V2GeSn (Pmm2)

This crystal was modelled from Si2GeSn (Pmm2; itself made from Si by substitution) by replacing Si by V.

Method
Structure relaxed by r2SCAN in a DFT program. Relaxed separately: the hybrid HSE06, PBEsol and the machine-learned potential PET-OMAD-S.

Computing times, on virtual CPUs of a shared AMD EPYC server
Method | k-points | One run
r2SCAN | 10×10×4 | 2.5 min on 1 CPU
PBEsol | 10×10×4 | 1.7 min on 1 CPU
HSE06 | 8×8×3 | 1.7 min on 4 CPUs
HISS | 8×8×3 | 2.2 min on 4 CPUs
PET-OMAD-S | n/a | under 1 s on 1 CPU
One run is the wall time to compute the 8-atom cell from scratch, at fixed geometry with those k-points, plus any analysis of its bands, orbitals and charges, which differs between methods.

An atom moved by 2.2 Å as the cell relaxed, so its bonds may not be those that it was built with. The cell's proportions changed by 46% as it relaxed. A machine-learned potential finds that this structure, once disturbed, distorts and gains at least 267 meV per atom. HSE06 tends to make a metal's bands too wide and its moments too large, so a GGA is often nearer to measurement. The density of states is a broadened average over interpolated bands, and can be 20% or more from the value at the Fermi level itself.

Structure
The crystal is orthorhombic (Pmm2). Its primitive cell in POSCAR format:
V2GeSn
1.0
2.9845 0 0
0 4.2493 0
0 0 12.1837
V Ge Sn
4 2 2
Direct
0 0.5 0.7211
0.5 0.5 0.5611
0.5 0 0.6835
0.5 0.5 0.8866
0.5 0 0.456
0 0 0.8589
0 0 0.2507
0 0.5 0.0822

Stability
At 0 K, r2SCAN finds it unstable, with imaginary vibration at the zone centre (down to 140i cm⁻¹). In r2SCAN it is unstable against its elements.

Properties
Property | r2SCAN | HSE06 | PBEsol | PET-OMAD-S
Formation energy (eV/atom) | 0.191 | 0.173 | 0.143 | 0.150
Volume per atom (Å³) | 19.31 | 19.34 | 18.97 | 18.79
Density of states at E_F (states/eV per atom) | 0.77 | 0.58 | 0.77 | n/a
Highest phonon at Γ (cm⁻¹) | 302 | n/a | 307 | 306

It has no band gap in r2SCAN, and the states at the Fermi level are mainly V d. It has none in HSE06 or HISS either.